Relaxed structures: Bi

Biaxial strain was applied to pure Bi in the (100) plane. Positive strain is tensile. The atoms and the rest of the lattice relaxed, so that the only stress is the imposed one.

Bi (Cmce), -1.5% biaxial strain in the (100) plane, relaxed in PBEsol (VASP):
{"group": "Cmce", "cell": {"a": 11.442, "b": 6.514, "c": 6.522}, "sites": [["Bi", "8d", 0.2065, 0, 0], ["Bi", "8f", 0, 0.1797, 0.3282]]}

Bi (Cmce), -0.75% biaxial strain in the (100) plane, relaxed in PBEsol (VASP):
{"group": "Cmce", "cell": {"a": 11.327, "b": 6.564, "c": 6.572}, "sites": [["Bi", "8d", 0.2073, 0, 0], ["Bi", "8f", 0, 0.1775, 0.3281]]}

Bi (Cmce), +0.75% biaxial strain in the (100) plane, relaxed in PBEsol (VASP):
{"group": "Cmce", "cell": {"a": 11.138, "b": 6.663, "c": 6.671}, "sites": [["Bi", "8d", 0.2081, 0, 0], ["Bi", "8f", 0, 0.1758, 0.3306]]}

Bi (Cmce), +1.5% biaxial strain in the (100) plane, relaxed in PBEsol (VASP):
{"group": "Cmce", "cell": {"a": 11.05, "b": 6.713, "c": 6.721}, "sites": [["Bi", "8d", 0.2085, 0, 0], ["Bi", "8f", 0, 0.1755, 0.3327]]}

Bi (Cmce), +1.5% biaxial strain in the (100) plane, other dimensions held, relaxed in PBEsol (VASP):
{"group": "Cmce", "cell": {"a": 11.227, "b": 6.713, "c": 6.721}, "sites": [["Bi", "8d", 0.2061, 0, 0], ["Bi", "8f", 0, 0.1763, 0.3327]]}
